Relaxed structures: N2S3O2

In N2S3O2, every N atom was replaced by P or As. Each began in the structure of N2S3O2, and the atoms and the lattice relaxed within its symmetry.

N2S3O2 (C2/c), relaxed in r2SCAN+D3(BJ) (VASP):
{"group": "C2/c", "cell": {"a": 16.288, "b": 4.481, "c": 6.405, "beta": 97.36}, "sites": [["N", "8f", 0.0703, 0.1383, 0.1936], ["O", "8f", 0.1727, 0.454, 0.6207], ["S", "4e", 0, 0.3732, 0.25], ["S", "8f", 0.155, 0.2259, 0.1314]]}

P2S3O2 (C2/c), relaxed in rev-vdW-DF2 (VASP):
{"group": "C2/c", "cell": {"a": 15.694, "b": 4.671, "c": 7.425, "beta": 109.0}, "sites": [["O", "8f", 0.169, 0.4577, 0.1117], ["P", "8f", 0.0609, 0.0172, 0.6538], ["S", "4e", 0, 0.3662, 0.75], ["S", "8f", 0.1675, 0.2206, 0.581]]}

As2S3O2 (C2/c), unstable to distortion according to a learned potential, relaxed in rev-vdW-DF2 (VASP):
{"group": "C2/c", "cell": {"a": 20.368, "b": 4.66, "c": 5.674, "beta": 96.32}, "sites": [["As", "8f", 0.0792, 0.0259, 0.2818], ["O", "8f", 0.1712, 0.3864, 0.82], ["S", "4e", 0, 0.3743, 0.25], ["S", "8f", 0.1778, 0.2876, 0.3171]]}
